Computed properties of RhAuCu2Zn4 (Pmmm)

This crystal was derived from CoAuCu2Zn4 (Pmmm; itself made from NiCuZn2 by substitution) by replacing Co by Rh.

How was it computed?
Structure relaxed by PBEsol in the program VASP. Relaxed separately: the machine-learned potential SevenNet-l3i5.

Computing times, on virtual CPUs of a shared server
Method | k-points | One run
PBEsol (VASP) | 11×7×7 | 1.8 min on 8 CPUs
SevenNet-l3i5 | n/a | under 1 s on 1 CPU
One run is the wall time to compute the 8-atom cell from scratch, at fixed geometry with those k-points, plus any analysis of its bands, orbitals and charges, which differs between methods.

The density of states is a broadened average over interpolated bands, and can be 20% or more from the value at the Fermi level itself.

What does the calculation predict?
Property | PBEsol | SevenNet-l3i5
Formation energy (eV/atom) | −0.212 | −0.215
Volume per atom (Å³) | 13.35 | 14.15
Bulk modulus (GPa) | n/a | 130
Density of states at E_F (states/eV per atom) | 0.34 | n/a

It has no band gap in PBEsol. Local-orbital PBEsol in the program SIESTA has no result, as it relaxes the parent to another structure.

What is known of its stability?
At 0 K, SevenNet-l3i5 finds no imaginary vibration in a supercell of 16 atoms.

Where are the atoms?
The crystal is orthorhombic (Pmmm). Its primitive cell in POSCAR format:
RhAuCu2Zn4
1.0
3.4995 0 0
0 5.5669 0
0 0 5.4813
Rh Cu Zn Au
1 2 4 1
Direct
0 0 0.5
0 0 0
0 0.5 0
0.5 0.2399 0.2403
0.5 0.2399 0.7597
0.5 0.7601 0.2403
0.5 0.7601 0.7597
0 0.5 0.5